Relaxed structures: In3PAs2

In In3PAs2, every P atom was replaced by N or Sb. Each began in the structure of In3PAs2, and the atoms and the lattice relaxed within its symmetry.

In3NAs2 (P3m1), relaxed in PBE (VASP):
{"group": "P3m1", "cell": {"a": 4.101, "c": 10.212}, "sites": [["As", "1a", 0, 0, 0.7383], ["As", "1c", "2/3", "1/3", 0.1018], ["In", "1a", 0, 0, 0.9973], ["In", "1b", "1/3", "2/3", 0.6308], ["In", "1c", "2/3", "1/3", 0.3647], ["N", "1b", "1/3", "2/3", 0.4171]]}
